YCrF6 (R-3)

This crystal was built from BiCrF6 (R-3) by replacing Bi by Y.

How was it computed?
Structure relaxed by r2SCAN in our DFT code. Relaxed separately: the hybrid HSE06 (our DFT code) and PBEsol (our DFT code).

Computing times, on virtual CPUs of a shared Intel Xeon server
Method | k-points | One run
r2SCAN (our DFT code) | 6×6×6 | 96 s on 1 CPU
PBEsol (our DFT code) | 6×6×6 | 76 s on 1 CPU
TM (VASP) | 6×6×6 | not given
HSE06 (our DFT code) | 6×6×6 | 68 s on 6 CPUs
r2SCAN50 (our DFT code) | 3×3×3 | 98 s on 1 CPU
PBEsol+DMFT (w2dynamics) | 8×8×8 | not given
One run is the wall time to compute the 8-atom cell from scratch, at fixed geometry with those k-points, plus any analysis of its bands, orbitals and charges, which differs between methods. Semilocal runs correct the energies, forces and stresses of r2SCAN50 (our DFT code) for a coarse k-mesh, and a single run's time leaves them out. DMFT's k-points and times are for primitive cells, which can have fewer atoms, and one run covers its bands and all the iterations of its loop.

The relaxed crystal lies within 0.1 Å of the higher symmetry Fm-3m. In a test of crystals so near a higher symmetry, about one in twenty had stopped over 1 meV per atom short of its minimum. Bulk YCrF6 was computed with parallel spins. At its relaxed geometry under PBEsol, the lower of two antiparallel starts ends within 15 meV per magnetic atom, so the true order is left open. A review of the runs doubts the volume per atom from r2SCAN (our DFT code), as the cell's symmetry or starting geometry may have kept it from a lower structure.

Where are the atoms?
The crystal is trigonal (R-3). Its primitive cell in POSCAR format:
YCrF6
1.0
2.8801 1.6629 4.7035
-2.8801 1.6629 4.7035
0 -3.3257 4.7035
F Cr Y
6 1 1
Direct
0.7338 0.2615 0.2709
0.2662 0.7385 0.7291
0.2615 0.2709 0.7338
0.7385 0.7291 0.2662
0.2709 0.7338 0.2615
0.7291 0.2662 0.7385
0.5 0.5 0.5
0 0 0

What is known of its stability?
At 0 K, r2SCAN finds it unstable, with imaginary vibration at the zone centre (down to 30i cm⁻¹), though HSE06 finds no imaginary vibration at the zone centre.

What does the calculation predict?
Property | Method and value
Band gap (eV) | r2SCAN gives 3.48, HSE06 gives 5.77, PBEsol gives 2.11
Formation energy (eV/atom) | r2SCAN gives −3.753, HSE06 gives −3.705, PBEsol gives −3.361
Spin moment per atom (μB) | r2SCAN gives 0.38, HSE06 gives 0.38, PBEsol gives 0.38
Volume per atom (Å³) | r2SCAN gives 16.89, HSE06 gives 16.90, PBEsol gives 16.69

In r2SCAN the valence edge is mainly Cr d; the conduction edge is mainly Cr d. r2SCAN50 typically makes a semiconductor's gap 2.2 eV too wide. The hybrid r2SCAN50 in our DFT code disagrees on the band gap, giving 11.77 eV. r2SCAN+rVV10 in our DFT code has no result, as it relaxes the crystal to another structure. Dynamical mean-field theory (PBEsol+DMFT in w2dynamics; U = 5.7 eV and J = 0.7 eV on Cr d; a static U of 12 eV on F p) describes the paramagnet at 600 K. Such results depend on U and J, and a gap is typically 0.6 eV off. The paramagnet is an insulator, whose states are 89% Cr d just below the gap and 91% just above. It has a gap of about 4.4 eV and unscreened d moments of up to 2.9 μB.